Relaxed structures: Rb2ZrCl2I4

Biaxial strain was applied to Rb2ZrCl2I4 in the (001) plane. Positive strain is tensile. Indices refer to the conventional cell of the ordered crystal (C2/m). The atoms and the rest of the lattice relaxed, so that the only stress is the imposed one.

Rb2ZrCl2I4 (C2/m), +0.5% biaxial strain in the (001) plane, relaxed in HSE06:
{"group": "C2/m", "cell": {"a": 13.264, "b": 8.315, "c": 6.726, "beta": 100.14}, "sites": [["Cl", "4i", 0.1463, 0, 0.2753], ["I", "8j", 0.0968, 0.2469, 0.7992], ["Rb", "4i", 0.1646, 0.5, 0.2813], ["Zr", "2a", 0, 0, 0]]}

Rb2ZrCl2I4 (C2/m), +0.5% biaxial strain in the (001) plane, relaxed in PBEsol:
{"group": "C2/m", "cell": {"a": 12.896, "b": 8.095, "c": 6.463, "beta": 99.3}, "sites": [["Cl", "4i", 0.148, 0, 0.2849], ["I", "8j", 0.101, 0.2514, 0.7925], ["Rb", "4i", 0.1601, 0.5, 0.2885], ["Zr", "2a", 0, 0, 0]]}

Rb2ZrCl2I4 (C2/m), +0.5% biaxial strain in the (001) plane, relaxed in r2SCAN:
{"group": "C2/m", "cell": {"a": 13.131, "b": 8.252, "c": 6.573, "beta": 99.09}, "sites": [["Cl", "4i", 0.1459, 0, 0.2816], ["I", "8j", 0.1006, 0.2496, 0.7947], ["Rb", "4i", 0.1609, 0.5, 0.2924], ["Zr", "2a", 0, 0, 0]]}

Rb2ZrCl2I4 (C2/m), +1% biaxial strain in the (001) plane, relaxed in HSE06:
{"group": "C2/m", "cell": {"a": 13.332, "b": 8.357, "c": 6.756, "beta": 100.92}, "sites": [["Cl", "4i", 0.1473, 0, 0.2758], ["I", "8j", 0.0953, 0.2458, 0.8002], ["Rb", "4i", 0.1665, 0.5, 0.276], ["Zr", "2a", 0, 0, 0]]}

Rb2ZrCl2I4 (C2/m), +1% biaxial strain in the (001) plane, relaxed in PBEsol:
{"group": "C2/m", "cell": {"a": 12.96, "b": 8.135, "c": 6.447, "beta": 99.33}, "sites": [["Cl", "4i", 0.1475, 0, 0.2852], ["I", "8j", 0.1006, 0.2506, 0.7924], ["Rb", "4i", 0.1605, 0.5, 0.2879], ["Zr", "2a", 0, 0, 0]]}

Rb2ZrCl2I4 (C2/m), +1% biaxial strain in the (001) plane, relaxed in r2SCAN:
{"group": "C2/m", "cell": {"a": 13.196, "b": 8.293, "c": 6.558, "beta": 99.12}, "sites": [["Cl", "4i", 0.1453, 0, 0.2821], ["I", "8j", 0.1002, 0.2489, 0.7949], ["Rb", "4i", 0.1613, 0.5, 0.2919], ["Zr", "2a", 0, 0, 0]]}

Rb2ZrCl2I4 (C2/m), +1.5% biaxial strain in the (001) plane, relaxed in HSE06:
{"group": "C2/m", "cell": {"a": 13.401, "b": 8.398, "c": 6.799, "beta": 101.82}, "sites": [["Cl", "4i", 0.1485, 0, 0.2759], ["I", "8j", 0.0935, 0.2447, 0.8014], ["Rb", "4i", 0.1692, 0.5, 0.2715], ["Zr", "2a", 0, 0, 0]]}

Rb2ZrCl2I4 (C2/m), +1.5% biaxial strain in the (001) plane, relaxed in PBEsol:
{"group": "C2/m", "cell": {"a": 13.024, "b": 8.176, "c": 6.432, "beta": 99.37}, "sites": [["Cl", "4i", 0.147, 0, 0.2856], ["I", "8j", 0.1001, 0.2499, 0.7923], ["Rb", "4i", 0.1609, 0.5, 0.2873], ["Zr", "2a", 0, 0, 0]]}

Rb2ZrCl2I4 (C2/m), +1.5% biaxial strain in the (001) plane, relaxed in r2SCAN:
{"group": "C2/m", "cell": {"a": 13.262, "b": 8.334, "c": 6.543, "beta": 99.15}, "sites": [["Cl", "4i", 0.1447, 0, 0.2825], ["I", "8j", 0.0999, 0.2481, 0.7949], ["Rb", "4i", 0.1618, 0.5, 0.2913], ["Zr", "2a", 0, 0, 0]]}

Rb2ZrCl2I4 (C2/m), +1.5% biaxial strain in the (001) plane, other dimensions held, relaxed in HSE06:
{"group": "C2/m", "cell": {"a": 13.398, "b": 8.398, "c": 6.778, "beta": 100.7}, "sites": [["Cl", "4i", 0.1466, 0, 0.2735], ["I", "8j", 0.0947, 0.2452, 0.8], ["Rb", "4i", 0.1684, 0.5, 0.2731], ["Zr", "2a", 0, 0, 0]]}

Rb2ZrCl2I4 (C2/m), +1.5% biaxial strain in the (001) plane, other dimensions held, relaxed in PBEsol:
{"group": "C2/m", "cell": {"a": 13.024, "b": 8.176, "c": 6.482, "beta": 99.42}, "sites": [["Cl", "4i", 0.1471, 0, 0.2839], ["I", "8j", 0.0999, 0.2498, 0.7933], ["Rb", "4i", 0.1615, 0.5, 0.2864], ["Zr", "2a", 0, 0, 0]]}

Rb2ZrCl2I4 (C2/m), +1.5% biaxial strain in the (001) plane, other dimensions held, relaxed in r2SCAN:
{"group": "C2/m", "cell": {"a": 13.262, "b": 8.334, "c": 6.592, "beta": 99.21}, "sites": [["Cl", "4i", 0.1449, 0, 0.2807], ["I", "8j", 0.0996, 0.248, 0.7957], ["Rb", "4i", 0.1623, 0.5, 0.2901], ["Zr", "2a", 0, 0, 0]]}
